Relaxed structures: Gd2O3

In Gd2O3, every Gd atom was replaced by Al or In. Each began in the structure of Gd2O3, and the atoms and the lattice relaxed within its symmetry.

Gd2O3 (P-4m2), spin-polarized, relaxed in AM05+U (VASP):
{"group": "P-4m2", "cell": {"a": 3.808, "c": 5.59}, "sites": [["Gd", "2g", 0, 0.5, 0.2143], ["O", "1a", 0, 0, 0], ["O", "1b", 0.5, 0.5, 0], ["O", "1d", 0, 0, 0.5]]}

Al2O3 (P-4m2), unstable to distortion according to a learned potential, relaxed in PBEsol (our DFT code):
{"group": "P-4m2", "cell": {"a": 3.289, "c": 4.722}, "sites": [["Al", "2g", 0, 0.5, 0.1915], ["O", "1a", 0, 0, 0], ["O", "1b", 0.5, 0.5, 0], ["O", "1d", 0, 0, 0.5]]}

Al2O3 (P-4m2), unstable to distortion according to a learned potential, relaxed in AM05+U (VASP):
{"group": "P-4m2", "cell": {"a": 3.292, "c": 4.728}, "sites": [["Al", "2g", 0, 0.5, 0.1909], ["O", "1a", 0, 0, 0], ["O", "1b", 0.5, 0.5, 0], ["O", "1d", 0, 0, 0.5]]}

Al2O3 (P-4m2), unstable to distortion according to a learned potential, relaxed in r2SCAN (our DFT code):
{"group": "P-4m2", "cell": {"a": 3.28, "c": 4.716}, "sites": [["Al", "2g", 0, 0.5, 0.1902], ["O", "1a", 0, 0, 0], ["O", "1b", 0.5, 0.5, 0], ["O", "1d", 0, 0, 0.5]]}

In2O3 (P-4m2), unstable to distortion according to a learned potential, relaxed in PBEsol (our DFT code):
{"group": "P-4m2", "cell": {"a": 3.68, "c": 5.193}, "sites": [["In", "2g", 0, 0.5, 0.215], ["O", "1a", 0, 0, 0], ["O", "1b", 0.5, 0.5, 0], ["O", "1d", 0, 0, 0.5]]}

In2O3 (P-4m2), unstable to distortion according to a learned potential, relaxed in AM05+U (VASP):
{"group": "P-4m2", "cell": {"a": 3.692, "c": 5.202}, "sites": [["In", "2g", 0, 0.5, 0.2135], ["O", "1a", 0, 0, 0], ["O", "1b", 0.5, 0.5, 0], ["O", "1d", 0, 0, 0.5]]}

In2O3 (P-4m2), held on the lattice of Gd2O3, relaxed in PBEsol (our DFT code):
{"group": "P-4m2", "cell": {"a": 3.784, "c": 5.549}, "sites": [["In", "2g", 0, 0.5, 0.2028], ["O", "1a", 0, 0, 0], ["O", "1b", 0.5, 0.5, 0], ["O", "1d", 0, 0, 0.5]]}

In2O3 (P-4m2), held on the lattice of Gd2O3, relaxed in AM05+U (VASP):
{"group": "P-4m2", "cell": {"a": 3.808, "c": 5.59}, "sites": [["In", "2g", 0, 0.5, 0.2002], ["O", "1a", 0, 0, 0], ["O", "1b", 0.5, 0.5, 0], ["O", "1d", 0, 0, 0.5]]}

In2O3 (P-4m2), held on the lattice of Gd2O3, relaxed in r2SCAN (our DFT code):
{"group": "P-4m2", "cell": {"a": 3.816, "c": 5.601}, "sites": [["In", "2g", 0, 0.5, 0.1991], ["O", "1a", 0, 0, 0], ["O", "1b", 0.5, 0.5, 0], ["O", "1d", 0, 0, 0.5]]}
